Magnetic moments of Ca3MnIrO6 (R-3c)

The starting structure is that of Sr3MgIrO6 (R-3c), with Mg replaced by Mn, and Sr replaced by Ca.

Method
VASP relaxed the atoms and the lattice in PBE+U, with PBE PAW potentials (O, Ca_pv, Mn_pv, Ir), a 520 eV cutoff, Gaussian smearing of 0.05 eV, U = 3.9 eV on Mn d and 4×4×4 k-points along the computed cell's own vectors. r2SCAN was run once at that geometry, with no U, from the same starting spins. The spins are collinear and spin–orbit coupling is left out, so no moment has an orbital part. An atom's moment is the part within a sphere round it, so the atoms' moments needn't add up to the cell's. In a test, such moments on V to Ni lay typically 0.2 to 0.4 μB from measured ordered moments.

Computing times, on virtual CPUs of a shared server
Method | k-points | Work | Runs | Total CPU time
PBE+U (VASP) | 4×4×4 | 1 cell of 22 atoms, relaxed | 5 | 2.2 h
r2SCAN (VASP) | 4×4×4 | 1 cell of 22 atoms, fixed geometry | 1 | 34 min
A total includes any relaxation, mostly from another method's geometry, and further runs for band edges, spin states, other properties or references, whose cells and meshes can differ.

In a metal, r2SCAN tends to overstate moments. The PBE+U formation energy is against the pure elements, each relaxed by the same method but with no U on Mn. It includes the fitted corrections of Wang et al. (2021) that the Materials Project uses: −0.687 eV for each O and −1.668 eV for each Mn. In a test on known compounds, such values lay typically 0.05 eV per atom from measured enthalpies, and over 0.18 in one case of ten. It doesn't show whether the crystal is stable against other compounds.

Structure
The crystal is trigonal (R-3c). Its 22-atom cell in extended XYZ format, in Å:
22
Lattice="4.6409 2.6794 3.7133 -4.6409 2.6794 3.7133 0 -5.3588 3.7133" pbc="T T T"
O -3.047 2.879 4.962
O -0.969 -4.078 4.962
O 4.017 1.2 4.962
O 1.593 -0.199 4.322
O -0.624 1.479 4.322
O -0.969 -1.28 4.322
O 3.047 -2.879 6.178
O 0.969 4.078 6.178
O -4.017 -1.2 6.178
O -1.593 0.199 6.818
O 0.969 1.28 6.818
O 0.624 -1.479 6.818
Ca 1.679 2.45 4.642
Ca -2.962 0.229 4.642
Ca -1.283 2.679 6.498
Ca -1.679 -2.45 6.498
Ca 2.962 -0.229 6.498
Ca 1.283 -2.679 4.642
Mn 0 0 8.355
Mn 0 0 2.785
Ir 0 0 5.57
Ir 0 0 0

Spin moments in μB, in the same order of atoms:
PBE+U: −0.03 −0.03 −0.03 −0.03 −0.03 −0.03 −0.03 −0.03 −0.03 −0.03 −0.03 −0.03 0.01 0.01 0.01 0.01 0.01 0.01 4.50 4.50 −0.47 −0.47
r2SCAN: −0.02 −0.02 −0.02 −0.02 −0.02 −0.02 −0.02 −0.02 −0.02 −0.02 −0.02 −0.02 0.01 0.01 0.01 0.01 0.01 0.01 4.29 4.29 −0.39 −0.39

Results
Property | Method and value
Net spin moment of the 22-atom cell | PBE+U gives 8.00 μB, r2SCAN gives 8.00 μB
Formation energy | PBE+U gives −2.520 eV/atom
Volume | PBE+U gives 12.59 Å³ per atom

In PBE+U the state given has antiparallel spins that don't cancel, and no gap or one of under 0.1 eV. Its spins started with sizes of 5 μB on Mn and 1 μB on Ir. The crystal was first relaxed from a start with parallel spins, and two other patterns of signs were then tried at that geometry. Both ended with much the same moments as the first. An order that wasn't tried may lie lower. The relaxation kept the symmetry of the atoms and their starting spins. Any distortions of under 0.02 Å were then averaged out.